Relaxed structures: HfZrTiN3

The amount of F in HfZrTiN3 was varied, by putting it in place of one N atom (site 4 of 6) in cells of 36 and 12 atoms. In each cell the atoms and the lattice relaxed.

HfZrTiN3 (P3m1), relaxed in LDA (Quantum ESPRESSO):
{"group": "P3m1", "cell": {"a": 3.117, "c": 15.174}, "sites": [["Hf", "1b", "1/3", "2/3", 0.1577], ["Hf", "1c", "2/3", "1/3", 0.8343], ["N", "1a", 0, 0, 0.2417], ["N", "1a", 0, 0, 0.7505], ["N", "1b", "1/3", "2/3", 0.4206], ["N", "1b", "1/3", "2/3", 0.9178], ["N", "1c", "2/3", "1/3", 0.074], ["N", "1c", "2/3", "1/3", 0.5958], ["Ti", "1a", 0, 0, 0.9962], ["Ti", "1b", "1/3", "2/3", 0.6706], ["Zr", "1a", 0, 0, 0.5083], ["Zr", "1c", "2/3", "1/3", 0.3325]]}

F substituting for N (site 4 of 6) in HfZrTiN3 (P3m1), 5.56% F, relaxed in LDA (Quantum ESPRESSO):
{"group": "P31m", "cell": {"a": 5.409, "c": 15.266}, "sites": [["F", "1a", 0, 0, 0.5978], ["Hf", "1a", 0, 0, 0.8318], ["Hf", "2b", "1/3", "2/3", 0.8389], ["Hf", "3c", 0, 0.6663, 0.157], ["N", "1a", 0, 0, 0.0743], ["N", "2b", "1/3", "2/3", 0.0738], ["N", "2b", "1/3", "2/3", 0.5957], ["N", "3c", 0, 0.3262, 0.7497], ["N", "3c", 0, 0.331, 0.2405], ["N", "3c", 0, 0.6695, 0.9194], ["N", "3c", 0, 0.6704, 0.4194], ["Ti", "3c", 0, 0.3324, 0.9964], ["Ti", "3c", 0, 0.6226, 0.6767], ["Zr", "1a", 0, 0, 0.3331], ["Zr", "2b", "1/3", "2/3", 0.3307], ["Zr", "3c", 0, 0.354, 0.5027]]}

F substituting for N (site 4 of 6) in HfZrTiN3 (P3m1), 16.7% F, relaxed in LDA (Quantum ESPRESSO):
12
Lattice="3.1119 0 0 -1.556 2.695 0 0 0 16.8046" pbc="T T T"
Ti 0 0 0.032
N 1.556 0.898 1.172
Hf 0 1.797 2.431
N 0 0 3.752
Zr 1.556 0.898 5.138
N 0 1.797 6.44
Zr 0 0 7.701
F 1.556 0.898 10.806
Ti 0 1.797 11.994
N 0 0 13.02
Hf 1.556 0.898 14.319
N 0 1.797 15.621

F substituting for N (site 4 of 6) in HfZrTiN3 (P3m1), 16.7% F, relaxed in r2SCAN (GPAW):
12
Lattice="3.1595 0 0 -1.5798 2.7362 0 0 0 17.5941" pbc="T T T"
Ti 0 0 0.062
N 1.58 0.912 1.229
Hf 0 1.824 2.489
N 0 0 3.832
Zr 1.58 0.912 5.24
N 0 1.824 6.521
Zr 0 0 7.828
F 1.58 0.912 11.546
Ti 0 1.824 12.735
N 0 0 13.784
Hf 1.58 0.912 15.092
N 0 1.824 16.409
